Relaxed structures: Hf2CSi

In Hf2CSi at 3 GPa, every Hf atom was replaced by Ti, V or Ta. Each began in the structure of Hf2CSi, and the atoms and the lattice relaxed at 3 GPa within its symmetry.

Hf2CSi (Pmmn), at 3 GPa, relaxed in LDA (VASP):
{"group": "Pmmn", "origin": 2, "cell": {"a": 3.185, "b": 4.981, "c": 7.438}, "sites": [["C", "2b", 0.25, 0.75, 0.1122], ["Hf", "2a", 0.25, 0.25, 0.096], ["Hf", "2a", 0.25, 0.25, 0.6792], ["Si", "2b", 0.25, 0.75, 0.6151]]}

Hf2CSi (Pmmn), at 3 GPa, relaxed in r2SCAN+SOC (our DFT code):
{"group": "Pmmn", "origin": 2, "cell": {"a": 3.243, "b": 5.071, "c": 7.464}, "sites": [["C", "2b", 0.25, 0.75, 0.1132], ["Hf", "2a", 0.25, 0.25, 0.0958], ["Hf", "2a", 0.25, 0.25, 0.6759], ["Si", "2b", 0.25, 0.75, 0.6176]]}

Ti2CSi (Pmmn), at 3 GPa, relaxed in r2SCAN (our DFT code):
{"group": "Pmmn", "origin": 2, "cell": {"a": 2.982, "b": 4.805, "c": 7.248}, "sites": [["C", "2b", 0.25, 0.75, 0.1063], ["Si", "2b", 0.25, 0.75, 0.6085], ["Ti", "2a", 0.25, 0.25, 0.0949], ["Ti", "2a", 0.25, 0.25, 0.6961]]}

Ti2CSi (Pmmn), at 3 GPa, relaxed in PBE (our DFT code):
{"group": "Pmmn", "origin": 2, "cell": {"a": 2.979, "b": 4.791, "c": 7.319}, "sites": [["C", "2b", 0.25, 0.75, 0.1035], ["Si", "2b", 0.25, 0.75, 0.6035], ["Ti", "2a", 0.25, 0.25, 0.0967], ["Ti", "2a", 0.25, 0.25, 0.7023]]}

Ti2CSi (Pmmn), at 3 GPa, relaxed in LDA (VASP):
{"group": "Pmmn", "origin": 2, "cell": {"a": 2.937, "b": 4.698, "c": 7.196}, "sites": [["C", "2b", 0.25, 0.75, 0.1049], ["Si", "2b", 0.25, 0.75, 0.6052], ["Ti", "2a", 0.25, 0.25, 0.0961], ["Ti", "2a", 0.25, 0.25, 0.6992]]}

Ti2CSi (Pmmn), at 3 GPa, relaxed in r2SCAN+SOC (our DFT code):
{"group": "Pmmn", "origin": 2, "cell": {"a": 2.982, "b": 4.805, "c": 7.249}, "sites": [["C", "2b", 0.25, 0.75, 0.1062], ["Si", "2b", 0.25, 0.75, 0.6084], ["Ti", "2a", 0.25, 0.25, 0.0948], ["Ti", "2a", 0.25, 0.25, 0.6961]]}

Ti2CSi (Pmmn), at 3 GPa, relaxed in PBEsol (SIESTA):
{"group": "Pmmn", "origin": 2, "cell": {"a": 2.958, "b": 4.739, "c": 7.272}, "sites": [["C", "2b", 0.25, 0.75, 0.1037], ["Si", "2b", 0.25, 0.75, 0.6031], ["Ti", "2a", 0.25, 0.25, 0.097], ["Ti", "2a", 0.25, 0.25, 0.7015]]}

V2CSi (Pmmn), at 3 GPa, relaxed in r2SCAN (our DFT code):
{"group": "Pmmn", "origin": 2, "cell": {"a": 2.925, "b": 3.965, "c": 8.024}, "sites": [["C", "2b", 0.25, 0.75, 0.1014], ["Si", "2b", 0.25, 0.75, 0.5303], ["V", "2a", 0.25, 0.25, 0.0715], ["V", "2a", 0.25, 0.25, 0.7272]]}

V2CSi (Pmmn), at 3 GPa, relaxed in PBE (our DFT code):
{"group": "Pmmn", "origin": 2, "cell": {"a": 2.9, "b": 4.081, "c": 7.879}, "sites": [["C", "2b", 0.25, 0.75, 0.0985], ["Si", "2b", 0.25, 0.75, 0.5371], ["V", "2a", 0.25, 0.25, 0.0781], ["V", "2a", 0.25, 0.25, 0.7295]]}

V2CSi (Pmmn), at 3 GPa, relaxed in LDA (VASP):
{"group": "Pmmn", "origin": 2, "cell": {"a": 2.846, "b": 4.064, "c": 7.673}, "sites": [["C", "2b", 0.25, 0.75, 0.0961], ["Si", "2b", 0.25, 0.75, 0.5411], ["V", "2a", 0.25, 0.25, 0.0827], ["V", "2a", 0.25, 0.25, 0.7307]]}

V2CSi (Pmmn), at 3 GPa, relaxed in r2SCAN+SOC (our DFT code):
{"group": "Pmmn", "origin": 2, "cell": {"a": 2.924, "b": 3.969, "c": 8.018}, "sites": [["C", "2b", 0.25, 0.75, 0.1014], ["Si", "2b", 0.25, 0.75, 0.5305], ["V", "2a", 0.25, 0.25, 0.0718], ["V", "2a", 0.25, 0.25, 0.7273]]}

V2CSi (Pmmn), at 3 GPa, relaxed in PBEsol (SIESTA) (doubtful: it relaxed to a cell whose proportions differ from the given one's by over 8%):
{"group": "Pmmn", "origin": 2, "cell": {"a": 2.861, "b": 4.12, "c": 7.703}, "sites": [["C", "2b", 0.25, 0.75, 0.0952], ["Si", "2b", 0.25, 0.75, 0.5427], ["V", "2a", 0.25, 0.25, 0.0846], ["V", "2a", 0.25, 0.25, 0.731]]}

Ta2CSi (Pmmn), at 3 GPa, relaxed in r2SCAN (our DFT code):
{"group": "Pmmn", "origin": 2, "cell": {"a": 3.067, "b": 4.762, "c": 7.579}, "sites": [["C", "2b", 0.25, 0.75, 0.0907], ["Si", "2b", 0.25, 0.75, 0.5784], ["Ta", "2a", 0.25, 0.25, 0.1071], ["Ta", "2a", 0.25, 0.25, 0.72]]}

Ta2CSi (Pmmn), at 3 GPa, relaxed in PBE (our DFT code):
{"group": "Pmmn", "origin": 2, "cell": {"a": 3.084, "b": 4.754, "c": 7.627}, "sites": [["C", "2b", 0.25, 0.75, 0.0902], ["Si", "2b", 0.25, 0.75, 0.5762], ["Ta", "2a", 0.25, 0.25, 0.1067], ["Ta", "2a", 0.25, 0.25, 0.7207]]}

Ta2CSi (Pmmn), at 3 GPa, relaxed in LDA (VASP):
{"group": "Pmmn", "origin": 2, "cell": {"a": 3.049, "b": 4.674, "c": 7.56}, "sites": [["C", "2b", 0.25, 0.75, 0.09], ["Si", "2b", 0.25, 0.75, 0.5755], ["Ta", "2a", 0.25, 0.25, 0.1067], ["Ta", "2a", 0.25, 0.25, 0.7208]]}

Ta2CSi (Pmmn), at 3 GPa, relaxed in r2SCAN+SOC (our DFT code):
{"group": "Pmmn", "origin": 2, "cell": {"a": 3.063, "b": 4.751, "c": 7.595}, "sites": [["C", "2b", 0.25, 0.75, 0.0905], ["Si", "2b", 0.25, 0.75, 0.5777], ["Ta", "2a", 0.25, 0.25, 0.1069], ["Ta", "2a", 0.25, 0.25, 0.7203]]}

Ta2CSi (Pmmn), at 3 GPa, relaxed in PBEsol (SIESTA):
{"group": "Pmmn", "origin": 2, "cell": {"a": 3.06, "b": 4.696, "c": 7.599}, "sites": [["C", "2b", 0.25, 0.75, 0.0898], ["Si", "2b", 0.25, 0.75, 0.5737], ["Ta", "2a", 0.25, 0.25, 0.1069], ["Ta", "2a", 0.25, 0.25, 0.7208]]}
